Relaxed structures: KNbO3

In KNbO3, every K atom was replaced by Li or Rb. Each began in the structure of KNbO3, and the atoms and the lattice relaxed within its symmetry.

LiNbO3 (P4mm), relaxed in PBEsol (VASP):
{"group": "P4mm", "cell": {"a": 3.897, "c": 4.076}, "sites": [["Li", "1b", 0.5, 0.5, 0.7191], ["Nb", "1a", 0, 0, 0.9863], ["O", "1a", 0, 0, 0.4259], ["O", "2c", 0, 0.5, 0.9018]]}

RbNbO3 (P4mm), held on the lattice of KNbO3, relaxed in PBEsol (VASP):
{"group": "P4mm", "cell": {"a": 3.97, "c": 4.061}, "sites": [["Nb", "1a", 0, 0, 0.0132], ["O", "1a", 0, 0, 0.4722], ["O", "2c", 0, 0.5, 0.9776], ["Rb", "1b", 0.5, 0.5, 0.4942]]}
